Relaxed structures: GeO2

Films of GeO2 with (0001) faces were cut to different thicknesses. Each has the bulk's composition, and bare surfaces. The in-plane lattice was held at the bulk's, and all atoms relaxed.

The (0001) surface of GeO2 (P3221), 5.6 Å film, relaxed in LDA (VASP):
9
Lattice="4.8889 0 0 -2.4444 4.2339 0 0 0 17.7009" pbc="T T F"
O -1.492 2.882 6.604
Ge -0.71 4.07 7.397
O 1.169 1.46 7.524
O 0.839 4.105 8.287
Ge 1.479 2.562 8.85
O 3.136 2.779 9.414
O 0.68 1.742 10.177
Ge 3.88 1.42 10.304
O 3.241 0.149 11.097

The (0001) surface of GeO2 (P3221), 7.5 Å film, relaxed in LDA (VASP):
12
Lattice="4.8889 0 0 -2.4444 4.2339 0 0 0 19.5761" pbc="T T F"
O 3.063 2.203 7.034
O 1.047 0.654 7.731
Ge -0.775 3.283 7.87
O 0.917 3.45 8.115
Ge 1.889 2.009 8.449
O -1.461 2.557 9.436
O 0.984 1.677 10.14
Ge -0.555 2.225 11.127
O 3.361 0.784 11.461
Ge 1.669 0.951 11.706
O -1.398 3.58 11.845
O 0.618 2.031 12.543

The (0001) surface of GeO2 (P3221), 9.4 Å film, relaxed in LDA (VASP):
15
Lattice="4.8889 0 0 -2.4444 4.2339 0 0 0 21.4512" pbc="T T F"
O 2.318 2.229 7.077
O 0.263 0.719 7.727
Ge -1.515 3.368 7.83
O 0.182 3.51 8.029
Ge 1.124 2.065 8.478
O 2.747 2.651 9.444
O 0.506 1.775 10.169
Ge -1.115 1.931 10.726
O 3.098 0.449 11.282
O -1.225 3.18 12.008
Ge 2.539 0.059 12.973
O 1.758 1.598 13.422
Ge 2.73 2.996 13.621
O 4.135 0.131 13.724
O -0.645 3.341 14.374

The (0001) surface of GeO2 (P3221), 11.3 Å film, relaxed in LDA (VASP):
18
Lattice="4.8889 0 0 -2.4444 4.2339 0 0 0 23.3263" pbc="T T F"
O 2.654 2.612 7.141
O 0.58 1.134 7.697
Ge -1.21 3.789 7.881
O 0.491 3.916 8.075
Ge 1.427 2.464 8.499
O 3.039 3.135 9.51
O 0.792 2.095 10.166
Ge -0.818 2.337 10.746
O 3.312 0.815 11.115
O -0.95 3.276 12.211
Ge 2.433 0.46 12.58
O 1.418 1.734 13.16
O 1.196 4.2 13.816
Ge 1.421 2.468 14.827
O 3.146 2.384 15.251
Ge 3.886 0.846 15.445
O 0.692 1.069 15.63
O 0.935 3.605 16.185
